Relaxed structures: TiRh5As

In TiRh5As, one Rh atom in 20 (11-fold site) was replaced by Ru, Pd or Ir. All runs used one cell of 28 atoms, in which the atoms and the lattice relaxed.

TiRh5As (P4/mmm), relaxed in HSE06:
{"group": "P4/mmm", "cell": {"a": 3.879, "c": 6.697}, "sites": [["As", "1d", 0.5, 0.5, 0.5], ["Rh", "1c", 0.5, 0.5, 0], ["Rh", "4i", 0, 0.5, 0.2778], ["Ti", "1a", 0, 0, 0]]}

TiRh5As (P4/mmm), relaxed in HISS:
{"group": "P4/mmm", "cell": {"a": 3.863, "c": 6.682}, "sites": [["As", "1d", 0.5, 0.5, 0.5], ["Rh", "1c", 0.5, 0.5, 0], ["Rh", "4i", 0, 0.5, 0.2773], ["Ti", "1a", 0, 0, 0]]}

Ru substituting for Rh (11-fold site) in TiRh5As (P4/mmm), 1 in 20, relaxed in r2SCAN:
28
Lattice="0 7.8191 0 -7.818 0 0 3.909 3.9096 6.7029" pbc="T T T"
Ti 0 0.014 0.02
Rh -5.879 1.955 0.012
Rh -1.939 1.955 0.012
Ti 0 3.895 0.02
Ru 0 1.955 1.847
Rh -3.909 1.955 1.853
Rh -5.863 3.91 1.856
Rh -1.955 3.91 1.856
Rh -3.909 5.864 1.862
Rh 0 5.864 1.853
Rh -5.863 7.819 1.856
Rh -1.955 7.819 1.856
As -5.859 1.955 3.351
As -1.959 1.955 3.351
As -1.951 5.864 3.352
As 1.951 5.864 3.352
Rh -1.954 3.913 4.846
Rh 1.954 3.913 4.846
Rh -3.909 5.864 4.842
Rh 0 5.864 4.846
Rh -1.954 7.815 4.846
Rh 1.954 7.815 4.846
Rh -3.909 9.774 4.841
Rh 0 9.774 4.827
Ti 0 3.906 6.698
Ti 0 7.822 6.698
Rh -1.946 9.774 6.697
Rh 1.945 9.774 6.697

Ru substituting for Rh (11-fold site) in TiRh5As (P4/mmm), 1 in 20, relaxed in PBEsol:
28
Lattice="0 7.7809 0 -7.7819 0 0 3.8909 3.8905 6.6583" pbc="T T T"
Ti 0 0.013 0.016
Rh -5.853 1.945 0.011
Rh -1.929 1.945 0.011
Ti 0 3.878 0.016
Rh -3.891 1.945 1.843
Ru 0 1.945 1.839
Rh -5.837 3.889 1.846
Rh -1.945 3.889 1.846
Rh 0 5.836 1.843
Rh -5.837 7.782 1.846
Rh -1.945 7.782 1.846
Rh -3.891 5.836 1.855
As -1.942 5.836 3.329
As 1.942 5.836 3.329
As -5.829 9.726 3.332
As -1.952 9.726 3.332
Rh -1.945 3.894 4.811
Rh 1.945 3.894 4.811
Rh -3.891 5.836 4.806
Rh 0 5.836 4.811
Rh -1.945 7.778 4.811
Rh 1.945 7.778 4.811
Rh -3.891 9.726 4.812
Rh 0 9.726 4.793
Ti 0 3.888 6.652
Ti 0 7.784 6.652
Rh -1.935 9.726 6.654
Rh 1.935 9.726 6.654

Ru substituting for Rh (11-fold site) in TiRh5As (P4/mmm), 1 in 20, relaxed in HSE06:
28
Lattice="0 7.7766 0 -7.776 0 0 3.888 3.8883 6.666" pbc="T T T"
Ti 0 0.014 0.024
Rh -5.847 1.944 0.02
Rh -1.929 1.944 0.02
Ti 0 3.875 0.024
Rh -3.888 1.944 1.846
Ru 0 1.944 1.836
Rh -3.888 5.832 1.85
Rh 0 5.832 1.843
Rh -5.829 3.888 1.851
Rh -1.947 3.888 1.851
Rh -5.829 7.776 1.851
Rh -1.947 7.776 1.851
As -5.828 1.944 3.329
As -1.948 1.944 3.329
As -1.942 5.832 3.335
As 1.942 5.832 3.335
Rh -1.942 3.891 4.817
Rh 1.942 3.891 4.817
Rh -3.888 5.832 4.821
Rh 0 5.832 4.822
Rh -1.942 7.774 4.817
Rh 1.942 7.774 4.817
Rh -3.888 9.721 4.8
Rh 0 9.721 4.787
Ti 0 7.782 6.661
Rh -1.936 9.721 6.653
Rh 1.936 9.721 6.653
Ti 0 11.659 6.661

Pd substituting for Rh (11-fold site) in TiRh5As (P4/mmm), 1 in 20, relaxed in r2SCAN:
28
Lattice="0 7.7915 0 -7.7996 0 0 3.8998 3.8957 6.7613" pbc="T T T"
Ti -3.9 0.002 0.002
Ti -3.9 3.893 0.002
Rh -5.851 5.844 0.005
Rh -1.949 5.844 0.005
Rh -3.9 1.948 1.867
Pd 0 1.948 1.876
Rh -5.843 3.896 1.879
Rh -1.957 3.896 1.879
Rh -3.9 5.844 1.877
Rh 0 5.844 1.875
Rh -5.843 7.791 1.879
Rh -1.957 7.791 1.879
As -1.948 5.844 3.383
As 1.948 5.844 3.383
As -5.833 9.739 3.395
As -1.966 9.739 3.395
Rh -1.95 3.895 4.886
Rh 1.95 3.895 4.886
Rh -3.9 5.844 4.894
Rh 0 5.844 4.888
Rh -1.95 7.793 4.886
Rh 1.95 7.793 4.886
Rh -3.9 9.739 4.898
Rh 0 9.739 4.902
Ti -3.9 7.826 6.723
Ti -3.9 11.653 6.723
Rh -1.937 5.844 6.752
Rh 1.937 5.844 6.752

Pd substituting for Rh (11-fold site) in TiRh5As (P4/mmm), 1 in 20, relaxed in PBEsol:
28
Lattice="0 7.7584 0 -7.7647 0 0 3.8823 3.8792 6.7081" pbc="T T T"
Ti -3.882 0.002 0.002
Ti -3.882 3.877 0.002
Rh -5.826 5.819 0.006
Rh -1.938 5.819 0.006
Rh -3.882 1.94 1.857
Pd 0 1.94 1.862
Rh -5.818 3.879 1.867
Rh -1.946 3.879 1.867
Rh -3.882 5.819 1.865
Rh 0 5.819 1.865
Rh -5.818 7.758 1.867
Rh -1.946 7.758 1.867
As -1.941 5.819 3.357
As 1.941 5.819 3.357
As -5.811 9.698 3.366
As -1.954 9.698 3.366
Rh -1.941 3.878 4.845
Rh 1.941 3.878 4.845
Rh 0 5.819 4.844
Rh -1.941 7.76 4.845
Rh 1.941 7.76 4.845
Rh -3.882 5.819 4.853
Rh -3.882 9.698 4.854
Rh 0 9.698 4.859
Rh -1.926 5.819 6.699
Rh 1.926 5.819 6.699
Ti -3.882 7.791 6.673
Ti -3.882 11.605 6.673

Pd substituting for Rh (11-fold site) in TiRh5As (P4/mmm), 1 in 20, relaxed in HSE06:
28
Lattice="0 7.7508 0 -7.7591 0 0 3.8795 3.8754 6.7219" pbc="T T T"
Ti -3.88 0.005 0.001
Ti -3.88 3.87 0.001
Rh -5.818 5.813 0.006
Rh -1.941 5.813 0.006
Rh -3.88 1.938 1.858
Pd 0 1.938 1.876
Rh -5.812 3.878 1.873
Rh -1.947 3.878 1.873
Rh -3.88 5.813 1.875
Rh 0 5.813 1.87
Rh -5.812 7.748 1.873
Rh -1.947 7.748 1.873
As -1.936 5.813 3.364
As 1.936 5.813 3.364
As -5.801 9.689 3.376
As -1.958 9.689 3.376
Rh -1.942 3.874 4.852
Rh 1.942 3.874 4.852
Rh -3.88 5.813 4.857
Rh 0 5.813 4.854
Rh -1.942 7.752 4.852
Rh 1.942 7.752 4.852
Rh -3.88 9.689 4.87
Rh 0 9.689 4.874
Rh -1.926 5.813 6.71
Rh 1.926 5.813 6.71
Ti -3.88 7.785 6.68
Ti -3.88 11.592 6.68

Ir substituting for Rh (11-fold site) in TiRh5As (P4/mmm), 1 in 20, relaxed in r2SCAN:
28
Lattice="0 7.803 0 -7.8083 0 0 3.9041 3.9015 6.7341" pbc="T T T"
Rh -5.857 1.951 0
Rh -1.951 1.951 0
Ti -3.904 3.907 0.001
Ti 0 3.897 0.01
Ti -3.904 7.797 0.001
Ti 0 7.808 0.01
Ir 0 1.951 1.841
Rh -3.904 1.951 1.867
Rh -5.858 3.902 1.867
Rh -1.951 3.902 1.867
Rh -3.904 5.852 1.87
Rh 0 5.852 1.867
Rh -5.858 7.803 1.867
Rh -1.951 7.803 1.867
As -5.856 5.852 3.365
As -1.953 5.852 3.365
As -5.849 9.754 3.371
As -1.959 9.754 3.371
Rh -1.951 3.903 4.87
Rh 1.951 3.903 4.87
Rh -3.904 5.852 4.861
Rh 0 5.852 4.869
Rh -1.951 7.801 4.87
Rh 1.951 7.801 4.87
Rh -3.904 9.754 4.87
Rh 0 9.754 4.856
Rh -1.948 9.754 6.733
Rh 1.948 9.754 6.733

Ir substituting for Rh (11-fold site) in TiRh5As (P4/mmm), 1 in 20, relaxed in PBEsol:
28
Lattice="0 7.768 0 -7.7744 0 0 3.8872 3.884 6.6835" pbc="T T T"
Ti 0 0.006 0.009
Rh -5.833 1.942 0
Rh -1.942 1.942 0
Ti 0 3.878 0.009
Rh -5.825 5.826 0
Rh -1.949 5.826 0
Ir 0 1.942 1.831
Rh -3.887 1.942 1.856
Rh -5.831 3.884 1.856
Rh -1.943 3.884 1.856
Rh -3.887 5.826 1.857
Rh 0 5.826 1.854
Rh -5.831 7.768 1.856
Rh -1.943 7.768 1.856
As -5.831 5.826 3.34
As -1.943 5.826 3.34
As -5.821 9.71 3.349
As -1.954 9.71 3.349
Rh -1.943 3.886 4.83
Rh 1.943 3.886 4.83
Rh -3.887 5.826 4.82
Rh 0 5.826 4.828
Rh -1.943 7.766 4.83
Rh 1.943 7.766 4.83
Rh -3.887 9.71 4.835
Rh 0 9.71 4.818
Ti 0 3.883 6.682
Ti 0 7.769 6.682

Ir substituting for Rh (11-fold site) in TiRh5As (P4/mmm), 1 in 20, relaxed in HSE06:
28
Lattice="0 7.7596 0 -7.767 0 0 3.8835 3.8798 6.6938" pbc="T T T"
Rh -5.827 1.94 0.005
Rh -1.94 1.94 0.005
Ti 0 3.877 0.011
Ti 0 7.762 0.011
Ir 0 1.94 1.836
Rh -3.884 1.94 1.859
Rh -5.826 3.879 1.861
Rh -1.941 3.879 1.861
Rh -3.883 5.82 1.862
Rh 0 5.82 1.859
Rh -5.826 7.76 1.861
Rh -1.941 7.76 1.861
As -5.824 5.82 3.346
As -1.943 5.82 3.346
As -5.814 9.7 3.352
As -1.953 9.7 3.352
Rh -1.939 3.882 4.836
Rh 1.939 3.882 4.836
Rh -3.884 5.82 4.832
Rh 0 5.82 4.841
Rh -1.939 7.758 4.836
Rh 1.939 7.758 4.836
Rh -3.884 9.7 4.831
Rh 0 9.7 4.812
Ti 0 7.769 6.693
Rh -1.935 9.7 6.69
Rh 1.935 9.7 6.69
Ti 0 11.63 6.693

Ir substituting for Rh (11-fold site) in TiRh5As (P4/mmm), 1 in 20, relaxed in HISS:
28
Lattice="0 7.7316 0 -7.7375 0 0 3.8687 3.8658 6.6748" pbc="T T T"
Ti 0 0.008 0.013
Rh -5.803 1.933 0.007
Rh -1.934 1.933 0.007
Ti 0 3.858 0.013
Ir 0 1.933 1.833
Rh -3.869 5.799 1.846
Rh 0 5.799 1.849
Rh -3.869 1.933 1.86
Rh -5.803 3.865 1.854
Rh -1.934 3.865 1.854
Rh -5.803 7.732 1.854
Rh -1.934 7.732 1.854
As -5.8 5.799 3.336
As -1.938 5.799 3.336
As -5.795 9.665 3.341
As -1.943 9.665 3.341
Rh -1.932 3.867 4.825
Rh 1.932 3.867 4.825
Rh -3.869 5.799 4.821
Rh 0 5.799 4.825
Rh -1.932 7.731 4.825
Rh 1.932 7.731 4.825
Rh -3.869 9.665 4.82
Rh 0 9.665 4.8
Ti 0 3.865 6.673
Ti 0 7.732 6.673
Rh -1.93 9.665 6.669
Rh 1.93 9.665 6.669
